Relaxed structures: MgTi4InN2

Films of MgTi4InN2 with (11-20) faces were cut to different thicknesses. Each has the bulk's composition, and bare surfaces. The in-plane lattice was held at the bulk's, and all atoms relaxed.

The (11-20) surface of MgTi4InN2 (P-6m2), 4.6 Å film, relaxed in r2SCAN:
24
Lattice="14.1897 0 0 0 5.3205 0 0 0 16.057" pbc="T T F"
In 7.095 1.067 6.375
Mg 0 2.62 6.47
Ti 2.613 0.716 6.622
Ti 11.576 0.716 6.622
Ti 4.651 2.769 6.593
Ti 9.539 2.769 6.593
N 3.622 4.404 6.589
N 10.567 4.404 6.589
Ti 4.782 0.012 8.029
Ti 9.408 0.012 8.029
N 3.638 1.765 8.029
N 10.552 1.765 8.029
Ti 2.491 3.518 8.029
Ti 11.699 3.518 8.029
In 7.095 3.693 8.029
Mg 0 5.313 8.029
Ti 2.613 0.716 9.435
Ti 11.576 0.716 9.435
Ti 4.651 2.769 9.464
Ti 9.539 2.769 9.464
N 3.622 4.404 9.468
N 10.567 4.404 9.468
Mg 0 2.62 9.587
In 7.095 1.067 9.682

The (11-20) surface of MgTi4InN2 (P-6m2), 4.6 Å film, relaxed in PBEsol:
24
Lattice="14.0679 0 0 0 5.2946 0 0 0 16.057" pbc="T T F"
In 7.034 1.048 6.392
Mg 0 2.627 6.45
Ti 2.587 0.713 6.637
Ti 11.481 0.713 6.637
Ti 4.619 2.752 6.617
Ti 9.448 2.752 6.617
N 3.591 4.382 6.591
N 10.477 4.382 6.591
Mg 0 0.006 8.029
Ti 4.736 0.013 8.029
Ti 9.332 0.013 8.029
N 3.598 1.755 8.029
N 10.47 1.755 8.029
Ti 2.467 3.498 8.029
Ti 11.601 3.498 8.029
In 7.034 3.67 8.029
Ti 2.587 0.713 9.42
Ti 11.481 0.713 9.42
Ti 4.619 2.752 9.44
Ti 9.448 2.752 9.44
N 3.591 4.382 9.466
N 10.477 4.382 9.466
Mg 0 2.627 9.607
In 7.034 1.048 9.665

The (11-20) surface of MgTi4InN2 (P-6m2), 6.1 Å film, relaxed in r2SCAN:
32
Lattice="14.1897 0 0 0 5.3205 0 0 0 17.5856" pbc="T T F"
In 7.095 1.076 6.439
Mg 0 2.593 6.529
Ti 4.607 2.757 6.548
Ti 9.583 2.757 6.548
Ti 2.593 0.713 6.575
Ti 11.597 0.713 6.575
N 3.616 4.408 6.63
N 10.574 4.408 6.63
In 7.095 3.68 7.882
Mg 0 5.289 7.945
N 3.625 1.771 7.987
N 10.565 1.771 7.987
Ti 4.74 0.013 8.057
Ti 9.45 0.013 8.057
Ti 2.512 3.527 8.1
Ti 11.677 3.527 8.1
Ti 2.512 0.867 9.486
Ti 11.677 0.867 9.486
Ti 4.74 2.673 9.529
Ti 9.45 2.673 9.529
Mg 0 2.629 9.641
N 3.625 4.432 9.599
N 10.565 4.432 9.599
In 7.095 1.019 9.704
Ti 4.607 0.097 11.037
Ti 9.583 0.097 11.037
N 3.616 1.748 10.956
N 10.574 1.748 10.956
Ti 2.593 3.373 11.011
Ti 11.597 3.373 11.011
In 7.095 3.737 11.146
Mg 0 5.253 11.056

The (11-20) surface of MgTi4InN2 (P-6m2), 6.1 Å film, relaxed in PBEsol:
32
Lattice="14.0679 0 0 0 5.2946 0 0 0 17.5856" pbc="T T F"
In 7.034 1.052 6.452
Mg 0 2.597 6.511
Ti 2.571 0.708 6.594
Ti 11.497 0.708 6.594
Ti 4.579 2.748 6.577
Ti 9.489 2.748 6.577
N 3.583 4.386 6.636
N 10.485 4.386 6.636
In 7.034 3.655 7.893
Mg 0 5.266 7.946
N 3.589 1.763 7.994
N 10.479 1.763 7.994
Ti 4.696 0.016 8.066
Ti 9.372 0.016 8.066
Ti 2.492 3.508 8.107
Ti 11.576 3.508 8.107
Ti 2.492 0.86 9.479
Ti 11.576 0.86 9.479
Ti 4.696 2.664 9.519
Ti 9.372 2.664 9.519
Mg 0 2.619 9.64
N 3.589 4.41 9.592
N 10.479 4.41 9.592
In 7.034 1.008 9.693
N 3.583 1.739 10.95
N 10.485 1.739 10.95
Ti 4.579 0.1 11.008
Ti 9.489 0.1 11.008
Ti 2.571 3.355 10.992
Ti 11.497 3.355 10.992
In 7.034 3.699 11.133
Mg 0 5.245 11.074

The (11-20) surface of MgTi4InN2 (P-6m2), 7.6 Å film, relaxed in r2SCAN:
40
Lattice="14.1897 0 0 0 5.3205 0 0 0 19.1141" pbc="T T F"
In 7.095 1.023 6.332
Mg 0 2.61 6.462
Ti 2.583 0.728 6.584
Ti 11.607 0.728 6.584
Ti 4.602 2.761 6.554
Ti 9.587 2.761 6.554
N 3.587 4.408 6.615
N 10.603 4.408 6.615
In 7.095 3.642 7.834
Ti 4.747 0.015 8.009
Ti 9.443 0.015 8.009
N 3.62 1.773 8.013
N 10.57 1.773 8.013
Mg 0 5.307 7.999
Ti 2.493 3.527 8.072
Ti 11.697 3.527 8.072
Ti 2.549 0.886 9.557
In 7.095 0.922 9.557
Ti 11.641 0.886 9.557
Mg 0 2.62 9.557
Ti 4.719 2.664 9.557
Ti 9.471 2.664 9.557
N 3.639 4.443 9.557
N 10.551 4.443 9.557
Ti 2.493 3.527 11.042
Ti 11.697 3.527 11.042
Ti 4.747 0.015 11.105
Ti 9.443 0.015 11.105
N 3.62 1.773 11.101
N 10.57 1.773 11.101
Mg 0 5.307 11.115
In 7.095 3.642 11.28
Ti 2.583 0.728 12.53
Ti 11.607 0.728 12.53
N 3.587 4.408 12.499
N 10.603 4.408 12.499
Ti 4.602 2.761 12.56
Ti 9.587 2.761 12.56
Mg 0 2.61 12.652
In 7.095 1.023 12.782

The (11-20) surface of MgTi4InN2 (P-6m2), 7.6 Å film, relaxed in PBEsol:
40
Lattice="14.0679 0 0 0 5.2946 0 0 0 19.1141" pbc="T T F"
In 7.034 1.001 6.356
Mg 0 2.625 6.446
Ti 2.566 0.722 6.602
Ti 11.502 0.722 6.602
Ti 4.577 2.746 6.59
Ti 9.49 2.746 6.59
N 3.56 4.385 6.623
N 10.508 4.385 6.623
In 7.034 3.62 7.864
Ti 4.702 0.019 8.025
Ti 9.366 0.019 8.025
N 3.582 1.763 8.022
N 10.486 1.763 8.022
Mg 0 5.288 8.004
Ti 2.473 3.505 8.08
Ti 11.595 3.505 8.08
Ti 2.53 0.883 9.557
In 7.034 0.926 9.557
Ti 11.538 0.883 9.557
Mg 0 2.605 9.557
Ti 4.67 2.651 9.557
Ti 9.398 2.651 9.557
N 3.603 4.419 9.557
N 10.465 4.419 9.557
Ti 2.473 3.505 11.034
Ti 11.595 3.505 11.034
Ti 4.702 0.019 11.089
Ti 9.366 0.019 11.089
N 3.582 1.763 11.092
N 10.486 1.763 11.092
Mg 0 5.288 11.11
In 7.034 3.62 11.25
Ti 2.566 0.722 12.512
Ti 11.502 0.722 12.512
Ti 4.577 2.746 12.524
Ti 9.49 2.746 12.524
N 3.56 4.385 12.491
N 10.508 4.385 12.491
Mg 0 2.625 12.668
In 7.034 1.001 12.758
